Computed properties of Hg3Zn3Te2SSe3 (P31m)

This crystal was built from HgZnSSe (P3m1; itself made from ZnS by substitution) by replacing 66.7% of the S by Te in an ordered pattern.

Structure relaxed by PBE in a DFT program. Also run on that structure: the hybrid HSE06. Relaxed separately: the machine-learned potential PET-OMAD-S+D3(BJ).

Computing times, on virtual CPUs of a shared Intel Xeon (Granite Rapids) server
Method | k-points | One run
PBE | 4×4×4 | 1.9 min on 1 CPU
HSE06 | 2×3×3 | 5.2 min on 2 CPUs
PET-OMAD-S+D3(BJ) | n/a | under 1 s on 1 CPU
One run is the wall time to compute the 12-atom cell from scratch, at fixed geometry with those k-points, plus any analysis of its bands, orbitals and charges, which differs between methods.

Spin-orbit coupling is left out of the properties listed below, though the crystal holds Hg and Te. The formation energy's elemental references include the S8 molecule.

data_Hg3Zn3Te2SSe3
_symmetry_space_group_name_H-M 'P31m'
_symmetry_Int_Tables_number 157
_cell_length_a 7.417
_cell_length_b 7.417
_cell_length_c 7.114
_cell_angle_alpha 90
_cell_angle_beta 90
_cell_angle_gamma 120
loop_
_atom_site_label
_atom_site_fract_x
_atom_site_fract_y
_atom_site_fract_z
S1 0 0 0.3498
Te1 0.3333 0.6667 0.354
Zn1 0 0 0.0169
Zn2 0.3333 0.6667 0.9795
Se1 0 0.3264 0.891
Hg1 0 0.3099 0.5144

Hg has 1 S at 2.58, 1 Se at 2.68 and 2 Te at 2.81 Å.

At 0 K, PBE finds no imaginary vibration at the zone centre.

Band gap (eV): PBE gives 0.00, HSE06 gives 0.62
Formation energy (eV/atom): PBE gives −0.358, PET-OMAD-S+D3(BJ) gives −0.285
Volume per atom (Å³): PBE gives 28.24, PET-OMAD-S+D3(BJ) gives 25.72
Bulk modulus (GPa): PBE gives 44, PET-OMAD-S+D3(BJ) gives 56

It has no band gap in PBE.